Crystal record: K2Pd2CoS4 (Fmmm)

The starting structure is a calculated one, made by putting other elements into a structure from the Materials Project or the Crystallography Open Database and relaxing it with the learned potential PET-OMat.

How was it computed?
The geometry is from PBEsol (VASP, 450 eV cutoff) under symmetry constraints. Single-point runs followed with r2SCAN (VASP) and OFR2 (VASP).

Computing times, on virtual CPUs of a shared Intel Xeon server
Method | k-points | One run
PBEsol (VASP) | 6×6×6 | 2.3 min on 6 CPUs
r2SCAN (VASP) | 6×6×6 | 11 min on 6 CPUs
OFR2 (VASP) | 6×6×6 | 13 min on 6 CPUs
HSE06 (VASP) | 3×3×3 | 13 min on 16 CPUs
One run is the wall time to compute the 9-atom cell from scratch, at fixed geometry with those k-points, plus any analysis of its bands, orbitals and charges, which differs between methods.

The formation energy's elemental references include the S8 molecule. OFR2 is an orbital-free form of r2SCAN, made for metals, which takes the density's Laplacian in place of the kinetic energy density. OFR2 typically makes a semiconductor's gap 1.0 eV too narrow. The density of states is a broadened average over interpolated bands, and can be 20% or more from the value at the Fermi level itself. The spins were started parallel.

Where are the atoms?
The crystal is orthorhombic (Fmmm). Its primitive cell in POSCAR format:
K2Pd2CoS4
1.0
0 4.8957 6.5245
3.1147 0 6.5245
3.1147 4.8957 0
S K Co Pd
4 2 1 2
Direct
0.2776 0.9541 0.0459
0.7224 0.0459 0.9541
0.9541 0.2776 0.7224
0.0459 0.7224 0.2776
0.3438 0.3438 0.6562
0.6562 0.6562 0.3438
0 0 0
0 0 0.5
0.5 0.5 0

What does the calculation predict?
Band gap (eV): PBEsol gives 0.00, r2SCAN gives 0.37, OFR2 gives 0.29
Formation energy (eV/atom): PBEsol gives −0.721
Spin moment per atom (μB): PBEsol gives 0.11, r2SCAN gives 0.11, OFR2 gives 0.11
Volume per atom (Å³): PBEsol gives 22.11
Density of states within 0.4 eV of E_F (states/eV per atom): PBEsol gives 0.28

It has no band gap in PBEsol, and the states at the Fermi level are mainly Co d.